BaRh2Zn2 (I4/mmm)

The starting structure is a calculated one from the Alexandria database (agm002951148).

Method
Structure relaxed by r2SCAN in our DFT code. Also run on that structure: the hybrid HSE06 (our DFT code). Relaxed separately: PBEsol (our DFT code) and the machine-learned potential PET-OMat-S.

Computing times, on virtual CPUs of a shared AMD EPYC server
Method | k-points | One run
r2SCAN (our DFT code) | 8×8×8 | 43 s on 1 CPU
r2SCAN (VASP) | 8×8×8 | not given
PBEsol (our DFT code) | 8×8×8 | 28 s on 1 CPU
r2SCAN+SOC (our DFT code) | 8×8×8 | 65 s on 1 CPU
HSE06 (our DFT code) | 8×8×8 | 45 s on 6 CPUs
HISS (our DFT code) | 8×8×8 | 58 s on 6 CPUs
PET-OMat-S | n/a | under 1 s on 1 CPU
One run is the wall time to compute the 5-atom cell from scratch, at fixed geometry with those k-points, plus any analysis of its bands, orbitals and charges, which differs between methods.

HSE06 tends to make a metal's bands too wide and its moments too large, so a GGA is often nearer to measurement. The density of states is a broadened average over interpolated bands, and can be 20% or more from the value at the Fermi level itself.

Structure
Tetragonal, I4/mmm (No. 139), with a = 4.537 Å, c = 9.903 Å
Zn 4e (0, 0, 0.353)
Rh 4d (0, 1/2, 1/4)
Ba 2a (0, 0, 0)

Stability
At 0 K, PBEsol finds it unstable against strain.

Properties
Formation energy (eV/atom): r2SCAN gives −0.319, PBEsol gives −0.225, PET-OMat-S gives −0.263
Volume per atom (Å³): r2SCAN gives 20.38, PBEsol gives 19.47, PET-OMat-S gives 21.17
Density of states at E_F (states/eV per atom): r2SCAN gives 0.37, HSE06 gives 0.26, PBEsol gives 0.44
Highest phonon at Γ (cm⁻¹): PBEsol gives 232, PET-OMat-S gives 225

It has no band gap in r2SCAN. It has none in HSE06 or HISS either.